Relaxed structures: InGaSbBi

In InGaSbBi, a fraction x of the Sb atoms was replaced by As. Every composition used one cell of 16 atoms with 4 of these sites, and the atoms and the lattice relaxed.

InGaSbBi (R3m), relaxed in PBEsol:
{"group": "R3m", "cell": {"a": 4.587, "c": 87.807}, "sites": [["Bi", "3a", 0, 0, 0.2161], ["Bi", "3a", 0, 0, 0.471], ["Bi", "3a", 0, 0, 0.7213], ["Bi", "3a", 0, 0, 0.9664], ["Ga", "3a", 0, 0, 0.1287], ["Ga", "3a", 0, 0, 0.2473], ["Ga", "3a", 0, 0, 0.5023], ["Ga", "3a", 0, 0, 0.8737], ["In", "3a", 0, 0, 0.3756], ["In", "3a", 0, 0, 0.6205], ["In", "3a", 0, 0, 0.7543], ["In", "3a", 0, 0, 0.9993], ["Sb", "3a", 0, 0, 0.0983], ["Sb", "3a", 0, 0, 0.3435], ["Sb", "3a", 0, 0, 0.5884], ["Sb", "3a", 0, 0, 0.8435]]}
